Relaxed structures: CoPS

Films of CoPS with (010) faces were cut to different thicknesses. Each has the bulk's composition, and bare surfaces. Indices refer to the conventional cell of the ordered crystal (Pmn21). The in-plane lattice was held at the bulk's, and all atoms relaxed.

CoPS (Pmn21), relaxed in r2SCAN+rVV10:
{"group": "Pmn2_1", "cell": {"a": 3.363, "b": 4.428, "c": 5.377}, "sites": [["Co", "2a", 0, 0.2454, 0], ["P", "2a", 0, 0.0479, 0.378], ["S", "2a", 0, 0.4426, 0.6187]]}

The (010) surface of CoPS (Pmn21), 4.4 Å film, relaxed in r2SCAN:
6
Lattice="5.3897 0 0 0 3.3731 0 0 0 16.9081" pbc="T T F"
S 4.723 1.687 6.492
Co 2.762 1.687 7.49
P 0.616 1.687 8.136
P 3.311 0 8.772
Co 0.068 0 9.418
S 2.028 0 10.416

The (010) surface of CoPS (Pmn21), 4.4 Å film, relaxed in PBEsol:
6
Lattice="5.3367 0 0 0 3.3536 0 0 0 16.9081" pbc="T T F"
S 4.665 1.677 6.512
Co 2.731 1.677 7.479
P 0.626 1.677 8.171
P 3.295 0 8.738
Co 0.062 0 9.429
S 1.997 0 10.396

The (010) surface of CoPS (Pmn21), 4.4 Å film, relaxed in r2SCAN+rVV10:
6
Lattice="5.3774 0 0 0 3.3625 0 0 0 16.9081" pbc="T T F"
S 4.714 1.681 6.489
Co 2.754 1.681 7.488
P 0.615 1.681 8.137
P 3.303 0 8.771
Co 0.066 0 9.421
S 2.026 0 10.419

The (010) surface of CoPS (Pmn21), 8.7 Å film, relaxed in r2SCAN:
12
Lattice="5.3897 0 0 0 3.3731 0 0 0 21.2805" pbc="T T F"
S 4.756 1.687 6.448
Co 2.774 1.687 7.441
P 0.627 1.687 8.123
P 3.348 0 8.621
Co 5.368 0 9.541
S 2.025 0 10.376
S 4.72 1.687 10.905
Co 2.673 1.687 11.739
P 0.653 1.687 12.659
P 3.322 0 13.157
Co 0.079 0 13.84
S 2.061 0 14.833

The (010) surface of CoPS (Pmn21), 8.7 Å film, relaxed in PBEsol:
12
Lattice="5.3367 0 0 0 3.3536 0 0 0 21.2805" pbc="T T F"
S 4.694 1.677 6.494
Co 2.741 1.677 7.464
P 0.631 1.677 8.177
P 3.332 0 8.631
Co 5.319 0 9.576
S 1.995 0 10.398
S 4.663 1.677 10.883
Co 2.651 1.677 11.705
P 0.664 1.677 12.65
P 3.299 0 13.103
Co 0.072 0 13.817
S 2.026 0 14.786

The (010) surface of CoPS (Pmn21), 8.7 Å film, relaxed in r2SCAN+rVV10:
12
Lattice="5.3774 0 0 0 3.3625 0 0 0 21.2805" pbc="T T F"
S 4.747 1.681 6.449
Co 2.767 1.681 7.442
P 0.626 1.681 8.129
P 3.341 0 8.625
Co 5.356 0 9.544
S 2.019 0 10.377
S 4.708 1.681 10.904
Co 2.667 1.681 11.737
P 0.652 1.681 12.656
P 3.314 0 13.152
Co 0.078 0 13.839
S 2.059 0 14.831

The (010) surface of CoPS (Pmn21), 13.1 Å film, relaxed in r2SCAN:
18
Lattice="5.3897 0 0 0 3.3731 0 0 0 25.6529" pbc="T T F"
S 4.758 1.687 6.41
Co 2.778 1.687 7.409
P 0.629 1.687 8.086
P 3.353 0 8.587
Co 5.368 0 9.501
S 2.031 0 10.338
S 4.742 1.687 10.866
Co 2.691 1.687 11.73
P 0.65 1.687 12.616
P 3.345 0 13.037
Co 5.386 0 13.922
S 2.048 0 14.787
S 4.726 1.687 15.315
Co 2.673 1.687 16.152
P 0.658 1.687 17.066
P 3.323 0 17.567
Co 0.083 0 18.244
S 2.063 0 19.243

The (010) surface of CoPS (Pmn21), 13.1 Å film, relaxed in PBEsol:
18
Lattice="5.3367 0 0 0 3.3536 0 0 0 25.6529" pbc="T T F"
S 4.697 1.677 6.493
Co 2.744 1.677 7.47
P 0.637 1.677 8.17
P 3.331 0 8.624
Co 5.314 0 9.575
S 1.997 0 10.396
S 4.684 1.677 10.874
Co 2.669 1.677 11.732
P 0.661 1.677 12.636
P 3.329 0 13.017
Co 0 0 13.92
S 2.015 0 14.779
S 4.666 1.677 15.257
Co 2.646 1.677 16.077
P 0.663 1.677 17.029
P 3.306 0 17.483
Co 0.076 0 18.183
S 2.029 0 19.16

The (010) surface of CoPS (Pmn21), 13.1 Å film, relaxed in r2SCAN+rVV10:
18
Lattice="5.3774 0 0 0 3.3625 0 0 0 25.6529" pbc="T T F"
S 4.75 1.681 6.417
Co 2.77 1.681 7.416
P 0.628 1.681 8.096
P 3.345 0 8.595
Co 5.356 0 9.509
S 2.025 0 10.344
S 4.73 1.681 10.869
Co 2.685 1.681 11.731
P 0.65 1.681 12.618
P 3.339 0 13.035
Co 5.373 0 13.922
S 2.041 0 14.784
S 4.713 1.681 15.309
Co 2.667 1.681 16.143
P 0.657 1.681 17.058
P 3.317 0 17.557
Co 0.081 0 18.237
S 2.061 0 19.235

The (010) surface of CoPS (Pmn21), 17.5 Å film, relaxed in r2SCAN:
24
Lattice="5.3897 0 0 0 3.3731 0 0 0 30.0253" pbc="T T F"
S 4.76 1.687 6.376
Co 2.779 1.687 7.376
P 0.63 1.687 8.051
P 3.354 0 8.552
Co 5.369 0 9.468
S 2.032 0 10.304
S 4.744 1.687 10.83
Co 2.693 1.687 11.7
P 0.65 1.687 12.579
P 3.349 0 13.003
Co 5.385 0 13.885
S 2.052 0 14.752
S 4.747 1.687 15.273
Co 2.691 1.687 16.14
P 0.654 1.687 17.023
P 3.345 0 17.446
Co 5.388 0 18.325
S 2.049 0 19.196
S 4.727 1.687 19.722
Co 2.674 1.687 20.557
P 0.659 1.687 21.473
P 3.325 0 21.975
Co 0.084 0 22.649
S 2.065 0 23.649

The (010) surface of CoPS (Pmn21), 17.5 Å film, relaxed in PBEsol:
24
Lattice="5.3367 0 0 0 3.3536 0 0 0 30.0253" pbc="T T F"
S 4.698 1.677 6.492
Co 2.744 1.677 7.469
P 0.637 1.677 8.168
P 3.332 0 8.622
Co 5.315 0 9.574
S 1.998 0 10.395
S 4.684 1.677 10.873
Co 2.669 1.677 11.736
P 0.658 1.677 12.631
P 3.331 0 13.018
Co 5.336 0 13.916
S 2.022 0 14.776
S 4.69 1.677 15.249
Co 2.667 1.677 16.109
P 0.663 1.677 17.007
P 3.326 0 17.394
Co 0.001 0 18.289
S 2.016 0 19.153
S 4.666 1.677 19.63
Co 2.646 1.677 20.452
P 0.664 1.677 21.403
P 3.306 0 21.858
Co 0.076 0 22.556
S 2.03 0 23.534

The (010) surface of CoPS (Pmn21), 17.5 Å film, relaxed in r2SCAN+rVV10:
24
Lattice="5.3774 0 0 0 3.3625 0 0 0 30.0253" pbc="T T F"
S 4.752 1.681 6.389
Co 2.771 1.681 7.388
P 0.63 1.681 8.067
P 3.347 0 8.565
Co 5.356 0 9.482
S 2.026 0 10.316
S 4.731 1.681 10.838
Co 2.687 1.681 11.706
P 0.65 1.681 12.585
P 3.343 0 13.007
Co 5.373 0 13.89
S 2.045 0 14.754
S 4.734 1.681 15.271
Co 2.684 1.681 16.136
P 0.654 1.681 17.018
P 3.339 0 17.44
Co 5.375 0 18.319
S 2.042 0 19.187
S 4.714 1.681 19.709
Co 2.668 1.681 20.544
P 0.658 1.681 21.46
P 3.318 0 21.959
Co 0.083 0 22.638
S 2.064 0 23.636
